Tetragonal AlGaB2P4 from first principles

This crystal was built from GaP (F-43m) by replacing 25% of the Ga by Al in an ordered pattern, then replacing 66.7% of the Ga by B in an ordered pattern.

We optimised the atoms and lattice with plane-wave PBEsol in VASP, keeping the symmetry. For comparison we relaxed it with the machine-learned potential PET-OMAD-S+D3(BJ).

Computing times, on virtual CPUs of a shared server
Method | k-points | One run
PBEsol (VASP) | 5×5×5 | 38 s on 1 CPU
PET-OMAD-S+D3(BJ) | n/a | under 1 s on 1 CPU
One run is the wall time to compute the 8-atom cell from scratch, at fixed geometry with those k-points, plus any analysis of its bands, orbitals and charges, which differs between methods.

The formation energy's elemental references include orthorhombic P.

The crystal is tetragonal (P-42m). Its primitive cell in extended XYZ format, in Å:
8
Lattice="-4.9047 0 0 0 -4.9047 0 0 0 5.1822" pbc="T T T"
P -1.224 -3.681 3.667
P -1.224 -1.224 1.515
P -3.681 -3.681 1.515
P -3.681 -1.224 3.667
Al 0 0 0
B 0 -2.452 2.591
B -2.452 0 2.591
Ga -2.452 -2.452 0

Al has 4 P at 2.30 Å; Ga has 4 P at 2.31 Å; B has 4 P at 2.04 Å.

At 0 K, PBEsol finds no imaginary vibration at the zone centre.

Property | PBEsol | PET-OMAD-S+D3(BJ)
Band gap (eV) | 0.61 | n/a
Formation energy (eV/atom) | −0.224 | −0.229
Volume per atom (Å³) | 15.58 | 15.18
Bulk modulus (GPa) | 116 | 118
Harmonic-mean electron mass (m_e) | 0.333 | n/a
Harmonic-mean hole mass (m_e) | 0.29 | n/a
Shear modulus (GPa) | 79 | 66

In PBEsol the gap is direct in this ordered cell; the valence edge is mainly P p; the conduction edge is mainly Ga s and P p.